Relaxed structures from a DFT study of interstitial Mn in Si3N4 (P63/m)

They can include metastable forms and reference structures, such as a clean host or a free molecule. Learned potentials proposed many of the starting structures, and made any amorphous part.

A periodic cell (MnN48Si36, charge -3, net moment 4 μB), relaxed in DD-RSH-CAM:
85
Lattice="3.8028 -6.5866 5.8122 -7.6055 0 5.8122 -3.8028 -6.5866 -5.8122" pbc="T T T"
N -2.834 -8.738 -2.155
Si -6.012 -7.957 -2.186
N -7.18 -6.632 -2.218
N -2.469 -4.614 -2.167
Mn -4.092 -6.427 -1.689
Si -6.205 -5.483 -1.033
N -1.005 -10.938 -0.72
Si -3.635 -9.29 -0.681
N -1.485 -6.763 -0.726
Si -1.592 -5.008 -0.706
N -4.754 -4.293 -0.679
N -1.38 -1.952 -0.719
N -5.216 -8.651 -0.645
N -9.179 -6.787 -0.649
Si -0.184 -10.422 0.718
N -2.795 -8.735 0.738
N 0.023 -8.701 0.679
Si -6.045 -8.069 0.743
Si -9.034 -7.731 0.743
Si -1.396 -7.726 0.737
N -6.25 -6.37 0.715
N -7.643 -8.764 0.762
N -2.421 -4.609 0.751
Si -4 -3.852 0.763
N -3.816 -2.133 0.763
Si -2.216 -1.474 0.76
N -1.005 -10.796 2.129
Si -6.241 -5.427 2.13
N -1.455 -2.136 2.137
Si -5.38 -11.655 2.183
N -3.822 -10.954 2.161
Si -3.609 -9.274 2.194
N -5.186 -8.517 2.208
N -9.069 -6.776 2.207
N -1.419 -6.78 2.18
Si 1.405 -5.405 2.223
Si -1.587 -5.051 2.2
Si -9.2 -5.033 2.182
N -7.616 -4.365 2.212
N -4.81 -4.444 2.187
N 0.012 -4.405 2.22
Si 0.151 -2.685 2.183
Si -7.357 -2.64 2.231
Si -2.361 -12.005 2.504
N -6.224 -11.18 3.646
Si -7.794 -10.484 3.642
Si -0.274 -10.386 3.629
N -7.615 -8.755 3.643
N -2.787 -8.751 3.646
N 0.015 -8.689 3.632
Si -6.014 -8.069 3.647
Si -9.002 -7.738 3.637
Si -1.402 -7.713 3.643
N -6.227 -6.35 3.647
Si -4.01 -3.964 3.647
Si -4.89 -1.008 3.637
Si 1.611 -8.052 3.654
N 1.46 -6.333 3.681
N -2.427 -4.688 3.653
N -3.76 -2.325 3.668
N -6.531 -2.153 3.651
Si -5.378 -11.658 5.102
N -3.816 -10.976 5.104
Si -3.595 -9.296 5.099
N -5.166 -8.511 5.098
N -1.434 -6.786 5.095
Si -6.235 -5.406 5.099
Si -1.588 -5.063 5.112
N -7.611 -4.361 5.108
N -4.814 -4.448 5.112
N 0.016 -4.411 5.107
Si -7.371 -2.622 5.067
Si 1.426 -5.418 5.188
N -2.798 -8.785 6.542
N -2.437 -4.594 6.543
Si -4.009 -3.891 6.542
N -6.218 -11.144 6.55
Si -5.99 -8.06 6.551
Si -1.429 -7.729 6.552
N -6.198 -6.342 6.569
N 1.488 -6.343 6.626
N -6.606 -2.198 6.574
N -1.603 -6.783 7.938
N -5.167 -8.518 8.008
N -4.809 -4.384 8.007

A periodic cell (MnN48Si36, charge -4, net moment 1 μB), relaxed in DD-RSH-CAM:
85
Lattice="3.8028 -6.5866 5.8122 -7.6055 0 5.8122 -3.8028 -6.5866 -5.8122" pbc="T T T"
N -2.831 -8.772 -2.181
N -6.197 -6.387 -2.168
N -2.617 -4.615 -2.192
Si -1.688 -5.037 -0.774
N -1.059 -11.044 -0.71
Si -3.634 -9.256 -0.733
N -5.223 -8.603 -0.729
N -9.029 -6.824 -0.728
N -1.536 -6.797 -0.71
Si -6.199 -5.424 -0.691
N -4.895 -4.297 -0.75
N -1.417 -1.883 -0.733
Si -0.26 -10.487 0.718
N -2.847 -8.764 0.745
N -0.058 -8.764 0.731
Si -6.005 -8.082 0.748
Si -9.039 -7.746 0.734
Si -1.446 -7.731 0.729
N -5.912 -6.383 0.678
N -2.506 -4.604 0.723
Si -4.05 -3.827 0.699
N -3.833 -2.12 0.665
Si -2.242 -1.485 0.717
N -7.611 -8.709 0.786
Si -1.607 -5.028 2.15
N 0.004 -4.399 2.138
N -4.893 -4.19 2.081
Si -2.464 -12.014 2.204
Si -5.426 -11.684 2.197
N -3.847 -10.99 2.21
N -1.107 -10.944 2.159
Si -3.675 -9.26 2.203
N -5.256 -8.616 2.205
N -9.136 -6.802 2.175
N -1.464 -6.768 2.172
Si -9.286 -5.05 2.218
N -7.772 -4.385 2.173
Si -7.462 -2.757 2.197
Si 0.178 -2.674 2.167
N -1.41 -1.958 2.165
Si -5.685 -5.727 2.366
Si -0.314 -10.422 3.612
N -2.832 -8.789 3.643
N -0.075 -8.714 3.613
Si 1.542 -8.077 3.622
Si -6.231 -7.99 3.64
Si -8.963 -7.768 3.638
Si -1.479 -7.703 3.631
N 1.367 -6.348 3.619
Mn -7.419 -5.952 3.625
N -4.438 -6.023 3.619
N -2.304 -4.47 3.621
Si -4.047 -4.186 3.628
N -3.834 -2.254 3.63
N -6.655 -2.165 3.627
Si -2.281 -1.568 3.637
Si -5.201 -1.237 3.635
N -6.265 -11.292 3.652
Si -7.843 -10.596 3.654
N -7.7 -8.934 3.666
Si -5.677 -5.743 4.885
Si -5.419 -11.688 5.113
N -3.828 -11.014 5.093
Si -3.676 -9.277 5.094
N -5.273 -8.641 5.076
N -1.477 -6.763 5.088
Si 1.34 -5.436 5.088
Si -1.613 -5.029 5.083
N -7.794 -4.351 5.051
N -0.013 -4.389 5.12
Si -7.461 -2.734 5.061
N -4.845 -4.227 5.203
N -6.325 -11.244 6.525
N -2.873 -8.734 6.536
Si -6.035 -8.115 6.535
Si -1.457 -7.739 6.534
N -6.645 -2.165 6.526
N -5.985 -6.409 6.563
N 1.369 -6.354 6.557
N -2.437 -4.605 6.561
Si -4.009 -3.834 6.579
Si -6.203 -5.431 7.93
N -5.248 -8.568 8.01
N -1.442 -6.817 7.997
N -4.817 -4.417 8.004

A periodic cell (MnN48Si36, charge -5, net moment 2 μB), relaxed in DD-RSH-CAM:
85
Lattice="3.8028 -6.5866 5.8122 -7.6055 0 5.8122 -3.8028 -6.5866 -5.8122" pbc="T T T"
N -2.822 -8.769 -2.183
N -6.184 -6.377 -2.151
N -2.663 -4.592 -2.195
Si -1.687 -5.158 -0.858
N -9.074 -6.837 -0.774
N -1.059 -11.022 -0.709
Si -3.609 -9.248 -0.743
N -5.214 -8.595 -0.721
Si -6.197 -5.412 -0.664
N -4.911 -4.273 -0.737
N -1.416 -1.904 -0.744
N -1.8 -6.866 -0.568
Si -0.251 -10.482 0.728
Si -6.008 -8.076 0.743
Si -9.119 -7.784 0.671
N -5.883 -6.376 0.712
N -2.47 -4.581 0.698
Si -3.998 -3.819 0.678
N -3.831 -2.104 0.658
Si -2.23 -1.486 0.71
N -2.871 -8.855 0.798
N -7.623 -8.678 0.771
N -0.081 -8.75 0.753
Si -1.525 -7.769 0.789
N -9.407 -6.867 2.018
Si -1.593 -5.024 2.124
N 0.022 -4.416 2.129
N -4.805 -4.174 2.082
Si -2.464 -12.013 2.21
Si -5.447 -11.693 2.217
N -3.869 -11.021 2.247
N -1.13 -10.927 2.161
Si -3.709 -9.296 2.229
N -5.281 -8.61 2.217
N -1.492 -6.768 2.206
N -7.79 -4.417 2.151
Si -7.48 -2.793 2.187
Si 0.205 -2.678 2.178
N -1.394 -1.946 2.156
Si -9.288 -5.16 2.291
Si -5.502 -5.727 2.389
Si -0.34 -10.402 3.613
N -0.103 -8.693 3.625
Si 1.53 -8.085 3.622
Si -6.266 -7.986 3.642
Si -8.917 -7.52 3.632
N 1.39 -6.348 3.608
N -4.263 -6.044 3.611
Mn -7.315 -5.804 3.618
N -2.243 -4.416 3.615
Si -3.966 -4.123 3.621
N -6.654 -2.223 3.614
N -3.819 -2.227 3.618
Si -2.255 -1.553 3.636
Si -5.223 -1.25 3.614
N -6.287 -11.264 3.66
Si -7.862 -10.531 3.66
N -7.731 -8.867 3.668
N -2.851 -8.807 3.658
Si -1.514 -7.69 3.65
Si -5.496 -5.748 4.856
N -7.801 -4.417 5.049
Si -7.48 -2.804 5.047
Si -5.453 -11.695 5.131
N -3.847 -11.029 5.109
Si -3.698 -9.292 5.101
N -5.293 -8.631 5.077
N -1.5 -6.752 5.103
Si 1.353 -5.427 5.082
Si -1.596 -5.013 5.086
N -0.001 -4.393 5.126
N -4.746 -4.22 5.191
N -6.326 -11.227 6.537
N -2.885 -8.748 6.534
Si -6.054 -8.12 6.544
Si -1.471 -7.745 6.53
N -5.939 -6.409 6.53
N -6.65 -2.281 6.477
N 1.38 -6.353 6.555
N -2.418 -4.585 6.573
Si -3.98 -3.805 6.593
Si -6.181 -5.425 7.91
N -5.256 -8.578 8.012
N -1.477 -6.827 7.991
N -4.804 -4.398 8

A periodic cell (MnN48Si36, charge +3, net moment 4 μB), relaxed in DD-RSH-CAM:
85
Lattice="3.8028 -6.5866 5.8122 -7.6055 0 5.8122 -3.8028 -6.5866 -5.8122" pbc="T T T"
N -2.761 -8.794 -2.184
N -6.231 -6.39 -2.182
N -2.416 -4.585 -2.184
N -1.004 -10.988 -0.709
Si -3.588 -9.266 -0.73
N -5.179 -8.573 -0.727
N -9.009 -6.814 -0.709
N -1.397 -6.784 -0.727
Si -6.229 -5.437 -0.729
Si -1.592 -5.06 -0.731
N -4.832 -4.408 -0.726
N -1.398 -1.963 -0.71
N -7.613 -8.813 0.748
N -2.773 -8.769 0.719
N 0.021 -8.777 0.741
Si -6.014 -8.117 0.724
Si -8.984 -7.762 0.749
Si -1.376 -7.74 0.722
N -6.208 -6.393 0.719
N -2.426 -4.604 0.719
Si -4.017 -3.911 0.722
N -3.821 -2.182 0.744
Si -2.232 -1.514 0.749
Si -0.196 -10.489 0.751
Si -5.358 -11.609 2.144
Si 1.315 -5.439 2.145
Si -7.382 -2.733 2.13
Si -2.397 -12.018 2.191
N -3.791 -10.983 2.184
N -1.008 -10.999 2.186
Si -3.586 -9.255 2.163
N -5.189 -8.592 2.176
N -9.019 -6.804 2.185
N -1.375 -6.787 2.175
Si -6.218 -5.445 2.163
Si -9.208 -5.09 2.189
Si -1.6 -5.068 2.163
N -7.612 -4.403 2.184
N -4.844 -4.384 2.176
N 0.001 -4.381 2.181
Si 0.194 -2.656 2.189
N -1.383 -1.964 2.186
N -6.338 -11.391 3.619
Si -0.216 -10.508 3.642
N -7.599 -8.774 3.621
N -2.795 -8.764 3.619
N -0.012 -8.781 3.621
Si -6.003 -8.087 3.615
Si -8.993 -7.733 3.642
Si -1.405 -7.746 3.614
N -6.192 -6.374 3.619
N 1.625 -6.385 3.621
N -2.42 -4.627 3.62
Si -3.997 -3.934 3.615
N -3.803 -2.209 3.624
N -6.708 -1.96 3.607
Si -2.202 -1.523 3.642
Si -7.829 -10.444 3.674
Si 1.555 -8.154 3.66
Si -5.118 -1.153 3.659
Si -5.387 -11.684 5.117
N -3.824 -10.986 5.063
Si -3.607 -9.275 5.054
N -5.188 -8.563 5.071
N -1.4 -6.8 5.069
Si -6.227 -5.414 5.055
Si 1.403 -5.413 5.119
Si -1.571 -5.076 5.055
N -7.598 -4.364 5.056
N -4.82 -4.401 5.073
N 0.018 -4.408 5.061
Si -7.433 -2.661 5.118
N -6.221 -11.201 6.546
N -2.799 -8.775 6.513
Si -6.021 -8.08 6.5
Si -1.403 -7.764 6.498
N -6.201 -6.364 6.513
N 1.4 -6.377 6.548
N -2.405 -4.628 6.515
Si -3.975 -3.93 6.499
N -6.588 -2.189 6.544
N -5.07 -8.374 7.998
N -1.626 -6.792 7.996
N -4.7 -4.632 8.01
Mn -3.803 -6.589 8.715

A periodic cell (MnN48Si36, charge +3, net moment 4 μB), relaxed in DD-RSH-CAM:
85
Lattice="3.8028 -6.5866 5.8122 -7.6055 0 5.8122 -3.8028 -6.5866 -5.8122" pbc="T T T"
N -2.773 -8.779 -2.182
N -6.219 -6.382 -2.189
N -2.415 -4.605 -2.179
N -1.003 -10.991 -0.726
Si -3.591 -9.259 -0.73
N -5.185 -8.569 -0.735
N -9.013 -6.81 -0.734
N -1.397 -6.797 -0.725
Si -6.241 -5.445 -0.728
Si -1.575 -5.08 -0.735
N -4.828 -4.427 -0.727
N -1.371 -1.955 -0.727
Si -0.195 -10.497 0.737
N -7.609 -8.792 0.702
N -2.785 -8.76 0.72
Si -6.015 -8.113 0.72
Si -8.986 -7.753 0.733
Si -1.381 -7.749 0.725
N -6.205 -6.391 0.719
N -2.416 -4.628 0.721
Si -4.012 -4.022 0.719
N -3.805 -2.195 0.73
Si -2.129 -1.462 0.733
N 0.009 -8.784 0.765
Si -2.402 -12.001 2.188
Si -5.35 -11.594 2.156
N -3.782 -10.966 2.18
N -1.003 -10.996 2.184
Si -3.592 -9.243 2.167
N -5.192 -8.581 2.174
N -9.021 -6.804 2.176
N -1.382 -6.802 2.184
Si -6.229 -5.456 2.17
Si 1.323 -5.412 2.153
Si -9.209 -5.093 2.179
Si -1.593 -5.084 2.178
N -7.612 -4.418 2.18
N -4.833 -4.409 2.171
N -0.016 -4.378 2.179
Si -7.398 -2.743 2.163
Si 0.217 -2.665 2.183
N -1.363 -1.953 2.175
N -3.784 -2.212 3.504
N -6.29 -11.299 3.617
Si -0.207 -10.533 3.64
Si -7.828 -10.432 3.65
N -7.601 -8.759 3.622
N -2.804 -8.759 3.631
Si -6.007 -8.09 3.622
Si -8.995 -7.734 3.634
Si -1.42 -7.744 3.63
N -6.18 -6.375 3.627
N 1.511 -6.382 3.622
N -2.424 -4.633 3.624
Si -3.998 -3.947 3.616
N -6.636 -2.086 3.614
Si -2.184 -1.507 3.629
Si -5.133 -1.174 3.643
N -0.024 -8.794 3.746
Si 1.548 -8.139 3.655
Si -5.39 -11.668 5.098
N -3.814 -10.984 5.073
Si -3.621 -9.272 5.065
N -5.196 -8.566 5.081
N -1.41 -6.795 5.082
Si -6.216 -5.425 5.068
Si 1.387 -5.401 5.093
Si -1.585 -5.061 5.073
N -7.596 -4.385 5.072
N -4.82 -4.392 5.07
N 0.001 -4.395 5.073
Si -7.392 -2.685 5.1
N -6.224 -11.21 6.538
N -2.813 -8.766 6.534
Si -6.027 -8.095 6.52
Si -1.469 -7.708 6.521
N -6.18 -6.368 6.532
N 1.407 -6.361 6.538
N -2.425 -4.628 6.531
Si -4.003 -3.909 6.516
N -6.582 -2.188 6.538
N -5.132 -8.47 8.006
N -1.512 -6.784 7.997
N -4.773 -4.503 7.999
Mn -3.813 -6.572 8.722

A periodic cell (MnN48Si36, charge -1, net moment 4 μB), relaxed in DD-RSH-CAM:
85
Lattice="3.8028 -6.5866 5.8122 -7.6055 0 5.8122 -3.8028 -6.5866 -5.8122" pbc="T T T"
N -2.795 -8.751 -2.199
N -6.237 -6.361 -2.184
N -2.427 -4.631 -2.165
N -0.931 -11.019 -0.771
Si -3.589 -9.263 -0.748
N -5.156 -8.514 -0.746
N -8.972 -6.846 -0.669
N -1.411 -6.812 -0.725
Si -6.214 -5.439 -0.712
Si -1.588 -5.088 -0.726
N -4.828 -4.4 -0.728
N -1.391 -1.975 -0.713
Si -0.193 -10.544 0.698
N -2.783 -8.776 0.714
N 0.008 -8.815 0.74
Si -6.024 -8.142 0.728
Si -1.374 -7.775 0.713
N -6.176 -6.392 0.736
N -2.479 -4.631 0.686
Si -4.041 -3.881 0.735
N -3.829 -2.156 0.736
Si -2.234 -1.482 0.733
N -7.588 -8.834 0.764
Si -8.95 -7.825 0.757
Si -5.604 -11.402 2.147
Si -1.675 -5.09 2.127
N -0.122 -4.378 2.139
Si -2.491 -11.978 2.176
N -1.034 -11.013 2.167
N -3.858 -10.941 2.2
Si -3.597 -9.259 2.174
N -5.154 -8.513 2.189
N -8.999 -6.827 2.192
N -1.413 -6.815 2.162
Si -6.197 -5.449 2.193
Si 1.197 -5.436 2.19
Si -9.191 -5.119 2.224
N -7.602 -4.428 2.213
N -4.831 -4.381 2.201
Si -7.369 -2.743 2.184
Si 0.177 -2.668 2.18
N -1.395 -1.935 2.175
Si -7.649 -10.507 3.456
Si -0.222 -10.532 3.618
N -2.787 -8.776 3.637
N -0.005 -8.817 3.612
Si -6.007 -8.084 3.633
Si -8.972 -7.775 3.636
Si -1.388 -7.77 3.618
N 1.396 -6.421 3.626
N -2.44 -4.635 3.567
N -3.81 -2.184 3.626
N -6.61 -2.15 3.639
Si -2.221 -1.497 3.635
Si -5.176 -1.13 3.645
N -7.581 -8.77 3.655
Si 1.565 -8.138 3.653
N -6.173 -6.365 3.656
Si -4.011 -3.919 3.703
N -6.164 -11.299 3.828
Si -1.485 -5.072 4.946
N -1.397 -6.806 5.044
N 0.095 -4.392 4.957
Si -3.596 -9.275 5.089
N -5.167 -8.543 5.091
Si -6.168 -5.403 5.115
Si 1.47 -5.402 5.059
N -7.602 -4.398 5.091
Si -7.403 -2.684 5.106
Si -5.338 -11.717 5.208
N -3.777 -10.985 5.158
N -4.764 -4.433 5.161
N -2.179 -4.443 6.286
N -2.789 -8.767 6.548
Si -6.033 -8.116 6.522
Si -1.412 -7.689 6.536
N 1.385 -6.348 6.53
N -6.202 -11.221 6.619
N -6.256 -6.398 6.556
N -6.609 -2.182 6.551
Si -3.792 -4.047 6.788
N -5.127 -8.498 7.993
N -1.591 -6.732 7.996
N -5.004 -4.492 8.057
Mn -3.881 -6.493 8.178

A periodic cell (MnN48Si36, charge -5), relaxed in DD-RSH-CAM:
85
Lattice="3.8028 -6.5866 5.8122 -7.6055 0 5.8122 -3.8028 -6.5866 -5.8122" pbc="T T T"
N -2.827 -8.807 -2.166
N -6.204 -6.407 -2.214
N -2.476 -4.522 -2.198
Si -1.526 -5.213 -0.884
Si -3.628 -9.265 -0.753
N -9.065 -6.831 -0.753
Si -6.181 -5.394 -0.802
N -4.835 -4.315 -0.817
N -1.031 -11.041 -0.68
N -5.249 -8.627 -0.716
N -1.375 -1.959 -0.738
N -1.795 -6.887 -0.589
N -5.954 -6.364 0.551
Si -3.948 -3.838 0.613
N -3.796 -2.115 0.622
Si -0.18 -10.508 0.733
Si -9.115 -7.78 0.707
N -2.4 -4.581 0.658
Si -2.202 -1.51 0.712
N -2.854 -8.885 0.774
N -0.054 -8.775 0.755
N -7.633 -8.683 0.794
Si -6.029 -8.062 0.764
Si -1.509 -7.804 0.758
N -4.854 -4.164 1.954
N -9.43 -6.871 2.053
Si -5.933 -5.532 2.064
Si -1.64 -5.063 2.132
N -7.571 -4.438 2.098
Si -2.435 -12.019 2.181
Si -5.43 -11.685 2.215
N -3.841 -11.017 2.221
N -1.048 -10.983 2.161
Si -3.701 -9.28 2.21
N -5.24 -8.549 2.213
N -1.498 -6.807 2.187
Si 1.392 -5.408 2.24
N -0.027 -4.426 2.202
Si -7.42 -2.748 2.164
Si 0.196 -2.686 2.223
N -1.416 -1.99 2.172
Si -9.119 -5.205 2.323
Si -0.222 -10.436 3.577
N -2.835 -8.781 3.64
N -0.043 -8.719 3.601
Si 1.581 -8.109 3.625
Si -6.266 -7.831 3.638
Si -1.458 -7.727 3.636
Si -8.766 -7.452 3.635
Mn -7.194 -5.846 3.609
N -5.01 -5.814 3.605
N -2.455 -4.623 3.617
Si -4.191 -4.197 3.621
N -3.86 -2.269 3.622
N -6.634 -2.214 3.622
Si -2.289 -1.595 3.639
Si -5.205 -1.233 3.627
N -6.262 -11.254 3.663
Si -7.842 -10.498 3.692
N -7.688 -8.851 3.681
N 1.4 -6.377 3.68
Si -5.413 -11.679 5.125
N -3.811 -10.996 5.062
Si -3.685 -9.251 5.082
N -5.24 -8.545 5.075
N -1.488 -6.783 5.091
Si 1.353 -5.425 5.114
Si -1.649 -5.047 5.083
N -7.58 -4.464 5.115
N -0.042 -4.42 5.113
Si -7.42 -2.783 5.074
Si -5.949 -5.569 5.178
N -4.851 -4.211 5.292
N -2.846 -8.738 6.519
Si -6.048 -8.109 6.528
Si -1.429 -7.753 6.527
N -6.657 -2.269 6.519
N -6.216 -11.193 6.559
N 1.407 -6.373 6.553
N -2.446 -4.605 6.583
Si -4.006 -3.804 6.646
N -6.029 -6.397 6.702
N -5.207 -8.593 7.999
N -1.453 -6.828 7.991
N -4.824 -4.392 8.063

A periodic cell (MnN48Si36, charge -1, net moment 4 μB), relaxed in HSE06:
85
Lattice="3.8028 -6.5866 5.8122 -7.6055 0 5.8122 -3.8028 -6.5866 -5.8122" pbc="T T T"
N -2.789 -8.759 -2.197
N -6.233 -6.361 -2.184
N -2.43 -4.632 -2.165
N -0.941 -11.02 -0.785
Si -3.585 -9.265 -0.744
N -5.16 -8.527 -0.739
N -8.976 -6.835 -0.668
N -1.413 -6.807 -0.726
Si -6.21 -5.437 -0.713
Si -1.593 -5.083 -0.724
N -4.826 -4.399 -0.731
N -1.382 -1.977 -0.709
Si -0.204 -10.545 0.691
N -2.777 -8.777 0.715
N 0.008 -8.819 0.732
Si -6.013 -8.123 0.73
Si -1.369 -7.771 0.711
N -6.17 -6.386 0.737
N -2.479 -4.625 0.689
Si -4.044 -3.877 0.734
N -3.827 -2.152 0.741
Si -2.229 -1.488 0.734
N -7.583 -8.813 0.755
Si -8.954 -7.805 0.757
Si -1.671 -5.086 2.128
N -0.11 -4.381 2.143
Si -2.496 -11.983 2.173
Si -5.612 -11.399 2.165
N -1.042 -11.012 2.164
N -3.867 -10.944 2.189
Si -3.591 -9.26 2.174
N -5.148 -8.511 2.185
N -8.997 -6.822 2.197
N -1.409 -6.811 2.157
Si 1.206 -5.459 2.182
Si -6.201 -5.443 2.196
Si -9.192 -5.11 2.227
N -7.604 -4.422 2.213
N -4.835 -4.377 2.199
Si -7.359 -2.73 2.186
Si 0.184 -2.673 2.18
N -1.389 -1.938 2.179
Si -7.639 -10.518 3.45
Si -0.222 -10.529 3.614
N -2.771 -8.78 3.632
N 0.008 -8.818 3.604
Si -6.004 -8.093 3.634
Si -8.969 -7.774 3.64
Si -1.369 -7.77 3.612
N 1.356 -6.419 3.631
N -2.449 -4.628 3.564
N -6.59 -2.176 3.648
N -3.812 -2.176 3.625
Si -2.221 -1.5 3.636
Si -5.186 -1.12 3.645
N -7.582 -8.774 3.65
Si 1.584 -8.13 3.651
N -6.168 -6.367 3.655
Si -4.024 -3.909 3.698
N -6.147 -11.266 3.85
Si -1.505 -5.088 4.94
N -1.387 -6.814 5.04
N 0.07 -4.391 4.98
Si -3.582 -9.273 5.086
N -5.157 -8.548 5.089
Si -6.173 -5.406 5.113
Si 1.453 -5.404 5.057
N -7.605 -4.403 5.095
Si -7.394 -2.689 5.107
Si -5.331 -11.705 5.221
N -3.767 -10.982 5.164
N -4.777 -4.41 5.17
N -2.26 -4.553 6.299
N -2.78 -8.765 6.544
Si -6.027 -8.126 6.52
Si -1.411 -7.681 6.542
N -6.26 -6.41 6.542
N 1.38 -6.353 6.528
N -6.208 -11.212 6.625
N -6.596 -2.184 6.554
Si -3.815 -3.988 6.764
N -5.119 -8.497 7.993
N -1.606 -6.718 8.003
N -4.969 -4.536 8.027
Mn -3.892 -6.508 8.196

A periodic cell (MnN48Si36, charge -2, net moment 3 μB), relaxed in HSE06:
85
Lattice="3.8028 -6.5866 5.8122 -7.6055 0 5.8122 -3.8028 -6.5866 -5.8122" pbc="T T T"
N -2.842 -8.687 -2.161
Si -6.044 -8.005 -2.2
N -7.149 -6.612 -2.196
N -2.474 -4.611 -2.167
Mn -4.234 -6.469 -1.693
Si -6.228 -5.553 -0.907
N -1.014 -10.943 -0.723
Si -3.611 -9.261 -0.688
N -5.176 -8.54 -0.684
N -1.454 -6.755 -0.721
Si -1.599 -5.011 -0.709
N -4.808 -4.327 -0.684
N -1.373 -1.962 -0.722
N -9.183 -6.77 -0.647
Si -0.205 -10.419 0.721
N -2.781 -8.732 0.739
N 0.022 -8.707 0.689
Si -9.029 -7.72 0.747
Si -1.382 -7.713 0.736
N -6.249 -6.377 0.732
N -2.434 -4.595 0.747
Si -2.216 -1.497 0.741
N -7.635 -8.759 0.751
Si -6.035 -8.082 0.753
Si -4.024 -3.861 0.76
N -3.82 -2.142 0.754
N -1.043 -10.815 2.133
Si -5.367 -11.635 2.181
N -3.767 -10.985 2.193
Si -3.578 -9.287 2.195
N -5.17 -8.544 2.2
N -9.048 -6.76 2.204
N -1.414 -6.77 2.182
Si -6.248 -5.425 2.158
Si 1.396 -5.412 2.218
Si -9.206 -5.022 2.185
Si -1.593 -5.043 2.198
N -7.616 -4.361 2.212
N -4.821 -4.445 2.19
N 0.008 -4.392 2.219
Si 0.165 -2.674 2.184
Si -7.352 -2.635 2.227
N -1.442 -2.091 2.15
Si -2.331 -12.093 2.428
N -6.214 -11.161 3.641
Si -7.796 -10.484 3.641
Si -0.27 -10.422 3.63
N -7.612 -8.758 3.639
N -2.78 -8.746 3.647
N 0.013 -8.713 3.635
Si -6.005 -8.088 3.646
Si -8.988 -7.717 3.639
Si -1.39 -7.712 3.642
N -6.222 -6.366 3.648
Si -4.024 -3.959 3.649
N -6.521 -2.144 3.65
Si -4.941 -1.004 3.642
Si 1.61 -8.066 3.651
N 1.441 -6.343 3.68
N -2.431 -4.66 3.652
N -3.784 -2.307 3.665
Si -5.389 -11.638 5.107
N -3.794 -10.991 5.092
Si -3.58 -9.298 5.097
N -5.157 -8.53 5.097
N -1.423 -6.775 5.094
Si -6.239 -5.418 5.103
Si -1.587 -5.053 5.105
N -7.609 -4.363 5.102
N -4.816 -4.45 5.115
N 0.014 -4.388 5.108
Si -7.361 -2.628 5.067
Si 1.414 -5.417 5.171
N -2.786 -8.785 6.54
Si -1.425 -7.721 6.548
N -2.414 -4.553 6.542
Si -4.013 -3.889 6.544
N -6.226 -11.13 6.553
Si -5.985 -8.074 6.55
N -6.199 -6.354 6.569
N 1.483 -6.359 6.613
N -6.597 -2.193 6.573
N -1.594 -6.766 7.938
N -5.159 -8.519 8.01
N -4.813 -4.389 8.007

A periodic cell (MnN48Si36, charge -2, net moment 3 μB), relaxed in DD-RSH-CAM:
85
Lattice="3.8028 -6.5866 5.8122 -7.6055 0 5.8122 -3.8028 -6.5866 -5.8122" pbc="T T T"
N -2.856 -8.681 -2.16
N -7.142 -6.643 -2.203
N -2.481 -4.63 -2.165
Mn -4.099 -6.471 -1.666
Si -6.206 -5.54 -0.947
N -1.01 -10.934 -0.72
Si -3.622 -9.272 -0.687
N -5.186 -8.545 -0.689
N -9.172 -6.776 -0.652
N -1.488 -6.759 -0.724
Si -1.592 -5.007 -0.704
N -4.781 -4.305 -0.686
N -1.381 -1.955 -0.72
Si -0.195 -10.418 0.724
N -7.636 -8.759 0.748
N -2.794 -8.736 0.738
N 0.02 -8.701 0.683
Si -9.032 -7.724 0.741
Si -1.393 -7.722 0.737
N -6.256 -6.37 0.728
N -2.427 -4.597 0.749
Si -2.22 -1.482 0.746
Si -6.043 -8.069 0.75
Si -4.014 -3.853 0.759
N -3.817 -2.136 0.763
N -1.017 -10.814 2.137
Si -6.248 -5.422 2.149
Si -5.371 -11.642 2.182
N -3.786 -10.979 2.192
Si -3.592 -9.288 2.198
N -5.177 -8.534 2.199
N -9.061 -6.769 2.204
N -1.421 -6.775 2.181
Si 1.4 -5.406 2.221
Si -9.205 -5.029 2.179
Si -1.589 -5.048 2.199
N -7.62 -4.362 2.214
N -4.814 -4.45 2.185
N 0.01 -4.392 2.22
Si 0.158 -2.676 2.18
Si -7.359 -2.635 2.227
N -1.449 -2.095 2.15
Si -2.336 -12.074 2.463
N -6.218 -11.171 3.643
Si -7.794 -10.485 3.641
Si -0.267 -10.392 3.629
N -7.612 -8.756 3.639
N -2.781 -8.75 3.645
N 0.017 -8.695 3.632
Si -6.007 -8.081 3.646
Si -8.989 -7.727 3.637
Si -1.398 -7.712 3.642
N -6.226 -6.359 3.647
Si -4.022 -3.979 3.648
Si -2.271 -1.45 3.613
Si -4.931 -1.012 3.638
Si 1.612 -8.05 3.65
N 1.449 -6.331 3.685
N -2.426 -4.668 3.653
N -3.794 -2.331 3.662
N -6.531 -2.144 3.65
Si -5.38 -11.645 5.104
N -3.794 -10.992 5.086
Si -3.585 -9.301 5.096
N -5.161 -8.525 5.097
N -1.429 -6.781 5.094
Si -6.237 -5.413 5.102
Si -1.587 -5.062 5.108
N -4.814 -4.454 5.117
N -7.61 -4.361 5.104
N 0.011 -4.392 5.109
Si -7.371 -2.622 5.066
Si 1.421 -5.41 5.182
N -6.22 -11.135 6.549
N -2.793 -8.786 6.542
N -2.419 -4.567 6.542
Si -4.008 -3.889 6.543
Si -5.989 -8.065 6.55
Si -1.428 -7.726 6.551
N -6.2 -6.345 6.569
N 1.488 -6.348 6.624
N -6.607 -2.188 6.571
N -1.587 -6.772 7.938
N -5.165 -8.515 8.009
N -4.813 -4.382 8.005
